Computed properties of Pd3Pt3Pb14 (R3m)

Pd3Pt3Pb14 was derived from Pt3In7 (Im-3m) by replacing In by Pb, then replacing 50% of the Pt by Pd in an ordered pattern.

How was it computed?
The geometry is from r2SCAN (VASP, 450 eV cutoff) under symmetry constraints. Values from PBEsol (VASP) and the machine-learned potential PET-OMAD-S follow a separate relaxation.

Computing times, on virtual CPUs of a shared Intel Xeon server
Method | k-points | One run
r2SCAN (VASP) | 5×5×5 | not given
r2SCAN (GPAW) | 5×5×5 | 48 min on 8 CPUs
PBEsol (VASP) | 5×5×5 | not given
r2SCAN-L (VASP) | 5×5×5 | not given
PET-OMAD-S | n/a | under 1 s on 1 CPU
One run is the wall time to compute the 20-atom cell from scratch, at fixed geometry with those k-points, plus any analysis of its bands, orbitals and charges, which differs between methods.

The density of states is a broadened average over interpolated bands, and can be 20% or more from the value at the Fermi level itself.

What does the calculation predict?
Property | r2SCAN | PBEsol | PET-OMAD-S
Volume per atom (Å³) | 25.41 | 24.64 | 24.75
Bulk modulus (GPa) | n/a | n/a | 67
Density of states within 0.4 eV of E_F (states/eV per atom) | 0.48 | 0.49 | n/a

It has no band gap in r2SCAN. The force field EAM has no result, as it relaxes the crystal to another structure.

What is known of its stability?
At 0 K, PET-OMAD-S finds no imaginary vibration at the zone centre.

Where are the atoms?
Trigonal, R3m (No. 160, hexagonal axes), with a = 14.210 Å, c = 8.717 Å
Pb 18c (0.0830, 0.4170, 0.167), 3a (0, 0, 0.323), 3a (0, 0, 0.670), 9b (0.2164, 0.1082, 0.109), 9b (0.4485, 0.2243, 0.225)
Pd 9b (0.1135, 0.2270, 0.227)
Pt 9b (0.5549, 0.1098, 0.109)